Tetragonal CsKOsO4 from first principles

This crystal was modelled from CsRbOsO4 (I-4) by replacing Rb by K.

We optimised the atoms and lattice with plane-wave r2SCAN in our DFT code, keeping the symmetry. For comparison we relaxed it with the hybrid HSE06 (our DFT code), PBEsol (our DFT code) and the hybrid HISS+SOC (our DFT code).

Computing times, on virtual CPUs of a shared Intel Xeon server
Method | k-points | One run
r2SCAN (our DFT code) | 5×5×5 | 74 s on 1 CPU
PBEsol (our DFT code) | 5×5×5 | 51 s on 1 CPU
r2SCAN+D3(BJ)-ATM (our DFT code) | 5×5×5 | 2.7 min on 1 CPU
SCAN+rVV10 (VASP) | 5×5×5 | not given
HSE06 (our DFT code) | 3×3×3 | 53 s on 1 CPU
HISS+SOC (our DFT code) | 3×3×3 | 7.2 min on 2 CPUs
One run is the wall time to compute the 7-atom cell from scratch, at fixed geometry with those k-points, plus any analysis of its bands, orbitals and charges, which differs between methods. Semilocal runs correct the energies, forces and stresses of HSE06 (our DFT code) and HISS+SOC (our DFT code) for a coarse k-mesh, and a single run's time leaves them out.

HISS is a doubly range-separated hybrid on PBE, with exact exchange only at middle range. The HSE06 k-mesh is coarse, which can put its gap about 0.05 eV off.

The crystal is tetragonal (I-4). Its primitive cell in extended XYZ format, in Å:
7
Lattice="-3.2996 3.2996 4.1245 3.2996 -3.2996 4.1245 3.2996 3.2996 -4.1245" pbc="T T T"
O -1.009 1.946 5.639
O 1.353 2.29 -1.515
O 4.309 1.353 1.515
O 1.946 1.009 2.61
K 0 0 4.125
Cs 0 0 0
Os 3.3 0 2.062

Cs has 8 O at 3.06 to 3.41 Å; K has 4 O at 2.66 Å; Os has 4 O at 1.77 Å.

Band gap (eV): r2SCAN gives 1.65, HSE06 gives 2.62, PBEsol gives 1.35, HISS+SOC gives 3.27
Formation energy (eV/atom): r2SCAN gives −1.490, HSE06 gives −1.327, PBEsol gives −1.400
Volume per atom (Å³): r2SCAN gives 25.66, HSE06 gives 26.48, PBEsol gives 25.17, HISS+SOC gives 26.07
Mean static permittivity: r2SCAN gives 4.7, PBEsol gives 5.2
Bulk modulus (GPa): HSE06 gives 15, PBEsol gives 16, HISS+SOC gives 16
Harmonic-mean electron mass (m_e): r2SCAN gives 3.605, HSE06 gives 3.291, PBEsol gives 3.254, HISS+SOC gives 3.563
Long-wavelength refractive index: r2SCAN gives 1.54, PBEsol gives 1.59
Shear modulus (GPa): HSE06 gives 4, PBEsol gives 4, HISS+SOC gives 4

In r2SCAN the gap is indirect; the valence edge is mainly O p and Os d; the conduction edge is mainly Os d and O p.

At 0 K, r2SCAN finds no imaginary vibration at the zone centre.